Relaxed structures from a DFT study of interstitial F in GeSi (F-43m); ordered model

They can include metastable forms, forms that only their symmetry keeps from distorting, and reference structures, such as a clean host or a free molecule. Many lattices were held, and may come from another functional.

A supercell with the defect (1 F, 32 Ge and 32 Si atoms, charge -1), relaxed in r2SCAN:
65
Lattice="0 11.1066 0 -11.1066 0 0 0 0 11.1066" pbc="T T T"
Ge -8.327 2.767 0.001
Ge -11.096 5.546 0.018
Ge -2.765 8.329 0.001
Ge -5.544 11.099 0.018
Ge -0.014 0.016 0.094
Si -9.708 1.394 1.428
Si -4.159 1.392 1.393
Si -6.942 4.167 1.387
Si -1.392 4.159 1.393
Si -4.167 6.943 1.387
Si -9.697 6.975 1.355
Si -6.974 9.698 1.355
Si -1.394 9.708 1.428
Ge -2.782 0.001 2.788
Ge -5.55 2.777 2.777
Ge 0.001 2.784 2.788
Ge -8.335 5.572 2.758
Ge -2.774 5.553 2.777
Ge -11.096 8.312 2.783
Ge -5.57 8.337 2.758
Ge -8.309 11.099 2.783
Si -6.937 1.393 4.171
Si -1.377 1.377 4.171
Si -9.714 4.179 4.15
Si -4.158 4.159 4.171
Si -6.942 6.943 4.163
Si -1.392 6.937 4.17
Si -9.714 9.715 4.164
Si -4.179 9.715 4.15
Ge -5.54 0.002 5.545
Ge -8.334 2.791 5.539
Ge -11.105 5.542 5.545
Ge -2.789 8.336 5.539
Ge -2.766 2.768 5.562
Ge -5.55 5.553 5.554
Ge -8.327 8.329 5.563
Ge -11.096 11.098 5.554
Si -9.684 1.389 6.941
Si -6.937 4.159 6.937
Si -9.707 6.902 6.936
Si -4.159 6.937 6.938
Si -6.902 9.708 6.936
Si -1.389 9.684 6.94
Si -4.158 1.378 6.953
Si -1.377 4.159 6.952
Ge -8.233 0.016 8.313
Ge -11.096 2.775 8.338
Ge -5.54 2.785 8.329
Ge -8.309 5.546 8.337
Ge -2.782 5.542 8.329
Ge -0.014 8.236 8.313
Ge -5.544 8.312 8.338
Ge -2.773 11.098 8.338
F -10.955 10.958 8.479
Si -9.877 9.878 9.559
Si -6.902 1.394 9.728
Si -9.715 4.166 9.721
Si -4.179 4.18 9.722
Si -1.393 6.902 9.728
Si -6.974 6.975 9.738
Si -4.166 9.715 9.721
Si -1.389 1.389 9.752
Ge -8.426 8.429 11.008
Ge -2.788 2.791 11.1
Ge -5.57 5.572 11.099

A supercell with the defect (1 F, 108 Ge and 108 Si atoms, charge -1), relaxed in r2SCAN:
217
Lattice="0 16.6599 0 -16.6599 0 0 0 0 16.6599" pbc="T T T"
Ge -5.551 -0.001 0.004
Ge -8.329 2.776 0.001
Ge -16.658 5.553 0.004
Ge -11.106 5.552 0.001
Ge -5.561 5.563 0
Ge -13.881 8.33 0.001
Ge -8.336 8.338 -0.001
Ge -2.775 8.33 0.001
Ge -16.652 11.103 0.014
Ge -5.551 11.107 0.001
Ge -8.329 13.883 0.001
Ge -11.1 16.654 0.016
Ge -0.016 0.018 0.094
Si -15.264 1.398 1.428
Si -9.712 1.385 1.395
Si -4.166 1.395 1.39
Si -12.497 4.159 1.386
Si -6.942 4.166 1.389
Si -1.395 4.167 1.391
Si -15.271 6.942 1.391
Si -9.72 6.943 1.389
Si -4.166 6.942 1.389
Si -12.496 9.725 1.387
Si -6.943 9.72 1.389
Si -1.384 9.714 1.393
Si -15.249 12.526 1.357
Si -9.725 12.496 1.387
Si -4.158 12.498 1.386
Si -12.526 15.251 1.358
Si -6.941 15.271 1.391
Si -1.398 15.264 1.426
Ge -8.326 -0.001 2.782
Ge -2.79 0.001 2.789
Ge -11.105 2.775 2.778
Ge -5.555 2.777 2.779
Ge 0 2.792 2.79
Ge -13.881 5.552 2.777
Ge -8.33 5.555 2.776
Ge -2.776 5.557 2.779
Ge -16.658 8.328 2.781
Ge -11.108 8.334 2.774
Ge -5.554 8.331 2.776
Ge -13.891 11.121 2.762
Ge -8.333 11.109 2.774
Ge -2.774 11.106 2.777
Ge -16.652 13.869 2.78
Ge -11.12 13.892 2.762
Ge -5.551 13.882 2.776
Ge -13.867 16.654 2.782
Si -12.489 1.385 4.171
Si -6.941 1.389 4.169
Si -1.389 1.389 4.168
Si -15.272 4.173 4.175
Si -9.718 4.165 4.165
Si -4.165 4.165 4.166
Si -12.494 6.943 4.164
Si -6.941 6.941 4.166
Si -1.388 6.942 4.168
Si -15.269 9.725 4.158
Si -9.719 9.719 4.165
Si -4.165 9.719 4.165
Si -12.496 12.496 4.158
Si -6.943 12.494 4.163
Si -1.384 12.49 4.169
Si -15.27 15.27 4.165
Si -9.726 15.269 4.157
Si -4.172 15.272 4.174
Ge -13.883 8.336 5.547
Ge -11.108 11.109 5.549
Ge -8.336 13.884 5.546
Ge -16.658 -0.001 5.554
Ge -11.101 -0.001 5.556
Ge -5.556 0.001 5.558
Ge -13.882 2.776 5.554
Ge -8.329 2.778 5.554
Ge -2.776 2.777 5.555
Ge -11.106 5.554 5.552
Ge -5.552 5.553 5.554
Ge 0 5.558 5.558
Ge -8.33 8.331 5.553
Ge -2.777 8.33 5.553
Ge -16.658 11.102 5.555
Ge -5.554 11.107 5.552
Ge -13.881 13.883 5.553
Ge -2.775 13.883 5.553
Si -15.27 1.387 6.944
Si -9.715 1.388 6.943
Si -4.164 1.387 6.944
Si -12.494 4.165 6.942
Si -6.94 4.164 6.944
Si -1.387 4.164 6.944
Si -15.27 6.947 6.936
Si -9.718 6.941 6.942
Si -4.164 6.94 6.944
Si -12.494 9.719 6.94
Si -6.941 9.718 6.942
Si -1.388 9.715 6.941
Si -15.271 12.492 6.941
Si -9.72 12.494 6.94
Si -4.166 12.494 6.941
Si -12.493 15.271 6.942
Si -6.948 15.27 6.934
Si -1.387 15.27 6.944
Ge -13.878 -0.002 8.331
Ge -8.324 0 8.326
Ge -2.776 0 8.331
Ge -11.104 2.776 8.328
Ge -5.55 2.777 8.332
Ge 0.001 2.778 8.331
Ge -13.883 5.561 8.323
Ge -8.329 5.553 8.33
Ge -2.776 5.551 8.332
Ge -11.106 8.331 8.329
Ge -5.552 8.329 8.33
Ge 0 8.325 8.326
Ge -13.881 11.107 8.331
Ge -8.33 11.107 8.329
Ge -2.776 11.104 8.327
Ge -16.658 13.879 8.33
Ge -11.106 13.882 8.331
Ge -5.561 13.884 8.32
Si -12.494 1.394 9.718
Si -6.94 1.387 9.719
Si -1.38 1.38 9.72
Si -15.267 4.173 9.711
Si -9.718 4.164 9.719
Si -4.158 4.158 9.725
Si -12.494 6.941 9.718
Si -6.94 6.939 9.719
Si -1.387 6.94 9.719
Si -15.272 9.709 9.71
Si -9.718 9.718 9.718
Si -4.165 9.718 9.719
Si -12.497 12.497 9.724
Si -6.942 12.494 9.717
Si -1.395 12.492 9.716
Si -15.271 15.27 9.716
Si -9.709 15.272 9.71
Si -4.175 15.266 9.709
Ge -11.092 0.001 11.092
Ge -5.551 0 11.106
Ge -13.887 2.786 11.098
Ge -8.327 2.777 11.106
Ge -2.768 2.769 11.114
Ge -11.104 5.555 11.107
Ge -5.55 5.551 11.107
Ge 0.001 5.552 11.106
Ge -13.882 8.329 11.107
Ge -8.329 8.329 11.106
Ge -2.776 8.328 11.106
Ge -11.105 11.106 11.108
Ge -5.555 11.104 11.107
Ge 0 11.093 11.091
Ge -13.884 13.885 11.116
Ge -8.329 13.883 11.107
Ge -2.787 13.886 11.094
Ge -16.653 16.654 11.106
Si -15.24 1.386 12.497
Si -9.715 1.388 12.495
Si -4.164 1.379 12.504
Si -12.494 4.165 12.489
Si -6.94 4.164 12.497
Si -1.38 4.164 12.504
Si -15.27 6.939 12.496
Si -9.715 6.94 12.495
Si -4.164 6.939 12.497
Si -12.489 9.712 12.498
Si -6.941 9.714 12.495
Si -1.389 9.715 12.494
Si -15.264 12.455 12.485
Si -9.712 12.489 12.498
Si -4.166 12.493 12.489
Si -1.389 15.239 12.493
Si -12.455 15.263 12.485
Si -6.94 15.27 12.496
Ge -13.785 0.017 13.866
Ge -8.328 -0.001 13.885
Ge -16.653 2.778 13.89
Ge -11.092 2.791 13.882
Ge -5.551 2.777 13.884
Ge -13.878 5.553 13.885
Ge -8.324 5.557 13.883
Ge -2.776 5.552 13.884
Ge -16.658 8.329 13.884
Ge -11.101 8.327 13.884
Ge -5.556 8.325 13.883
Ge -13.867 11.101 13.889
Ge -8.326 11.102 13.884
Ge -2.79 11.094 13.882
Ge -0.016 13.789 13.865
Ge -11.1 13.868 13.889
Ge -5.551 13.88 13.884
Ge -2.775 16.654 13.889
F -16.507 16.509 14.033
Si -15.43 15.43 15.113
Si -12.455 1.398 15.28
Si -6.94 1.387 15.273
Si -1.39 1.39 15.304
Si -15.271 4.167 15.273
Si -9.709 4.173 15.272
Si -4.175 4.175 15.277
Si -12.493 6.942 15.272
Si -6.948 6.949 15.273
Si -1.387 6.939 15.273
Si -15.27 9.718 15.273
Si -9.726 9.726 15.274
Si -4.172 9.71 15.271
Si -12.526 12.526 15.292
Si -6.941 12.493 15.272
Si -1.398 12.457 15.279
Si -9.719 15.27 15.274
Si -4.167 15.272 15.271
Ge -13.977 13.979 16.564
Ge -13.884 2.767 16.658
Ge -2.787 2.789 16.657
Ge -11.12 11.122 16.651
Ge -2.766 13.886 16.657

A supercell with the defect (1 F, 32 Ge and 32 Si atoms, charge -1), relaxed in HSE06 with r2SCAN's correction to the forces for the k-mesh:
65
Lattice="0 11.0927 0 -11.0927 0 0 0 0 11.0927" pbc="T T T"
Ge -8.316 2.765 0
Ge -11.083 5.539 0.018
Ge -2.762 8.319 0
Ge -5.537 11.085 0.018
Ge -0.013 0.016 0.093
Si -9.695 1.393 1.426
Si -4.153 1.391 1.391
Si -6.933 4.162 1.386
Si -1.391 4.153 1.391
Si -4.162 6.933 1.386
Si -9.685 6.966 1.354
Si -6.966 9.685 1.354
Si -1.393 9.695 1.426
Ge -2.779 0.002 2.784
Ge -11.091 2.781 2.784
Ge -5.543 2.773 2.773
Ge -2.77 5.546 2.773
Ge -8.323 5.566 2.754
Ge -11.083 8.301 2.78
Ge -5.562 8.327 2.754
Ge -8.298 11.085 2.779
Si -9.702 4.174 4.146
Si -4.173 9.702 4.146
Si -6.929 1.391 4.166
Si -1.376 1.376 4.165
Si -4.154 4.154 4.166
Si -6.933 6.934 4.158
Si -1.391 6.929 4.166
Si -9.703 9.703 4.158
Ge -5.532 0.002 5.538
Ge -8.325 2.786 5.534
Ge -11.091 5.536 5.538
Ge -5.543 5.546 5.546
Ge -2.783 8.328 5.534
Ge -11.082 11.084 5.546
Ge -2.762 2.766 5.554
Ge -8.316 8.32 5.555
Si -9.675 1.385 6.935
Si -4.154 1.376 6.944
Si -6.929 4.154 6.929
Si -1.376 4.154 6.944
Si -9.695 6.894 6.927
Si -4.154 6.929 6.929
Si -6.893 9.695 6.927
Si -1.385 9.675 6.935
Ge -8.223 0.016 8.303
Ge -11.082 2.773 8.327
Ge -5.532 2.782 8.317
Ge -8.298 5.54 8.327
Ge -2.779 5.536 8.318
Ge -0.013 8.227 8.304
Ge -5.537 8.301 8.327
Ge -2.77 11.084 8.328
F -10.943 10.946 8.467
Si -9.865 9.866 9.546
Si -6.893 1.393 9.717
Si -1.384 1.384 9.737
Si -9.703 4.162 9.709
Si -4.173 4.173 9.711
Si -1.393 6.893 9.717
Si -6.966 6.965 9.728
Si -4.162 9.703 9.71
Ge -8.417 8.42 10.992
Ge -2.782 2.785 11.084
Ge -5.562 5.565 11.085

A supercell with the defect (1 F, 32 Ge and 32 Si atoms, charge -1), relaxed in PBEsol with r2SCAN's correction to the forces for the k-mesh:
65
Lattice="0 11.1205 0 -11.1205 0 0 0 0 11.1205" pbc="T T T"
Ge -8.339 2.772 0
Ge -11.11 5.553 0.022
Ge -2.771 8.34 0
Ge -5.552 11.112 0.022
Ge -0.013 0.014 0.094
Si -9.718 1.395 1.431
Si -4.163 1.395 1.393
Si -6.951 4.171 1.391
Si -1.397 4.162 1.393
Si -4.172 6.95 1.391
Si -9.707 6.984 1.357
Si -6.985 9.706 1.357
Si -1.397 9.717 1.431
Ge -2.787 0.002 2.791
Ge -5.557 2.778 2.782
Ge -0.001 2.788 2.791
Ge -8.345 5.579 2.762
Ge -2.777 5.559 2.782
Ge -11.11 8.318 2.787
Ge -5.578 8.346 2.762
Ge -8.317 11.112 2.787
Si -6.948 1.395 4.179
Si -1.38 1.379 4.175
Si -9.727 4.184 4.156
Si -4.164 4.163 4.177
Si -6.951 6.95 4.17
Si -1.397 6.947 4.179
Si -9.728 9.727 4.166
Si -4.185 9.726 4.156
Ge -5.549 0.002 5.552
Ge -8.352 2.789 5.551
Ge -2.77 2.771 5.569
Ge -0.001 5.55 5.552
Ge -5.557 5.559 5.562
Ge -8.339 8.34 5.569
Ge -2.788 8.354 5.551
Ge -11.11 11.111 5.558
Si -6.948 4.162 6.945
Si -9.718 6.91 6.945
Si -4.163 6.947 6.945
Si -6.911 9.717 6.945
Si -9.706 1.382 6.958
Si -4.166 1.379 6.962
Si -1.38 4.165 6.962
Si -1.383 9.704 6.958
Ge -8.245 0.014 8.326
Ge -11.11 2.782 8.349
Ge -5.549 2.788 8.339
Ge -2.787 5.55 8.339
Ge -8.317 5.553 8.349
Ge -0.013 8.247 8.326
Ge -5.552 8.318 8.349
Ge -2.781 11.111 8.349
F -10.992 10.992 8.469
Si -9.886 9.884 9.576
Si -6.911 1.395 9.744
Si -9.728 4.174 9.734
Si -4.185 4.184 9.735
Si -1.397 6.91 9.744
Si -4.175 9.727 9.734
Si -1.383 1.382 9.756
Si -6.985 6.984 9.755
Ge -8.442 8.444 11.017
Ge -2.788 2.789 11.107
Ge -5.577 5.579 11.115
